Relaxed structures: Cd5Se2Te3

The amount of P in Cd5Se2Te3 was varied, by putting it in place of one Se atom (site 2 of 2) in cells of 30 and 20 atoms. In each cell the atoms and the lattice relaxed.

Cd5Se2Te3 (R3m), relaxed in PBE (VASP):
{"group": "R3m", "cell": {"a": 4.566, "c": 55.838}, "sites": [["Cd", "3a", 0, 0, 0.2046], ["Cd", "3a", 0, 0, 0.3984], ["Cd", "3a", 0, 0, 0.6001], ["Cd", "3a", 0, 0, 0.8014], ["Cd", "3a", 0, 0, 0.9954], ["Se", "3a", 0, 0, 0.5519], ["Se", "3a", 0, 0, 0.9474], ["Te", "3a", 0, 0, 0.1533], ["Te", "3a", 0, 0, 0.3473], ["Te", "3a", 0, 0, 0.7503]]}

P substituting for Se (site 2 of 2) in Cd5Se2Te3 (R3m), 16.7% P, spin-polarized, relaxed in PBE (VASP):
30
Lattice="0.0004 7.8755 0.0104 6.8206 -3.9374 0.0104 -2.316 -1.3371 -18.5783" pbc="T T T"
Te 4.502 -2.648 -17.79
Te 2.232 1.285 -17.79
Te -0.045 5.224 -17.793
Cd 4.515 -2.643 -14.951
Cd 2.242 1.294 -14.951
Cd -0.03 5.233 -14.953
Te -0.034 -0.02 -13.899
Te 4.514 -0.019 -13.887
Te 2.239 3.918 -13.888
Cd -0.025 -0.033 -11.034
Cd 4.537 -0.005 -11.021
Cd 2.233 3.933 -11.024
Te 2.255 -1.323 -9.985
Te -0.028 2.596 -9.99
Te 4.508 2.616 -9.98
Cd 2.129 -1.396 -7.037
Cd 4.663 2.538 -7.037
Cd -0.018 2.769 -7.048
Se 4.531 -2.636 -6.44
Se 2.256 1.304 -6.44
P -0.018 5.24 -6.389
Cd 4.544 -2.628 -3.769
Cd 2.269 1.311 -3.769
Cd 0.001 5.251 -3.85
Se -0.005 0 -2.951
Se 4.541 -0.003 -2.946
Se 2.271 3.934 -2.941
Cd 0 0.003 -0.3
Cd 4.549 0.001 -0.294
Cd 2.276 3.937 -0.29

P substituting for Se (site 2 of 2) in Cd5Se2Te3 (R3m), 25% P, relaxed in PBE (VASP):
20
Lattice="2.2596 -3.9138 0 2.2595 3.9137 0.0001 -2.2588 -1.3041 37.5148" pbc="T T T"
Te 2.261 -1.304 0.805
Cd 2.258 -1.306 3.659
Te 2.258 1.304 4.742
Cd 2.257 1.303 7.619
Te -0.003 -0.002 8.71
Cd -0.001 0 11.731
P 2.259 -1.305 12.277
Cd 2.258 -1.305 14.826
Se 2.259 1.304 15.775
Cd 2.263 1.306 18.393
Te 0.003 0.002 19.546
Cd 0 0 22.368
Te 2.26 -1.304 23.473
Cd 2.259 -1.305 26.316
Te 0 -2.609 27.395
Cd 0.003 -2.608 30.259
Se 0.003 0.002 31.067
Cd 0.002 0.001 33.76
Se 2.262 -1.303 34.563
Cd 2.262 -1.303 37.245
